Relaxed structures: GaIn2N3

In GaIn2N3, a fraction x of the In atoms was replaced by Sc. Every composition used one cell of 12 atoms with 4 of these sites, and the atoms and the lattice relaxed.

Ga2ScIn3N6 (P1), relaxed in PBEsol (VASP) (doubtful: it relaxed to a cell whose proportions differ from the given one's by over 8%):
12
Lattice="-1.6848 5.1012 2.4127 -1.6843 -5.0997 2.4099 3.3686 0.0012 4.8223" pbc="T T T"
In -1.679 -3.417 2.403
In -1.684 3.432 2.412
N -0.002 -0.044 3.479
N -0.001 -3.469 3.743
N 0.049 3.51 3.682
Sc -0.001 -1.674 4.815
In -0.006 1.666 4.813
N 1.635 -1.583 6.085
N 1.685 1.592 6.124
Ga -1.69 0.001 7.221
Ga 1.69 -0.004 7.225
N 0.001 0.007 8.278

GaScInN3 (Cc), relaxed in PBEsol (VASP) (doubtful: it relaxed to a cell whose proportions differ from the given one's by over 8%):
{"group": "Cc", "cell": {"a": 5.858, "b": 10.143, "c": 5.876, "beta": 110.65}, "sites": [["Ga", "4a", 0.2498, 0.2484, 0.0016], ["In", "4a", 0.2495, 0.414, 0.5012], ["N", "4a", 0.1121, 0.2459, 0.6396], ["N", "4a", 0.1238, 0.4048, 0.1108], ["N", "4a", 0.1417, 0.0894, 0.1225], ["Sc", "4a", 0.2482, 0.0854, 0.4992]]}

Ga2Sc3InN6 (P1), relaxed in PBEsol (VASP) (doubtful: it relaxed to a cell whose proportions differ from the given one's by over 8%):
12
Lattice="-1.6699 5.0605 2.3817 -1.6701 -5.0627 2.3862 3.3406 -0.0021 4.7684" pbc="T T T"
Sc -1.662 -3.399 2.392
Ga -1.666 -0.012 2.379
N -0.002 0.011 3.477
N 0 -3.429 3.633
N 0.05 3.45 3.667
Ga -0.003 -5.041 4.762
Sc 0.001 -1.659 4.758
Sc -0.008 1.67 4.766
N 1.668 1.55 5.974
N 1.623 -1.636 6.052
In 1.672 3.374 7.141
N 0.003 0.032 8.22
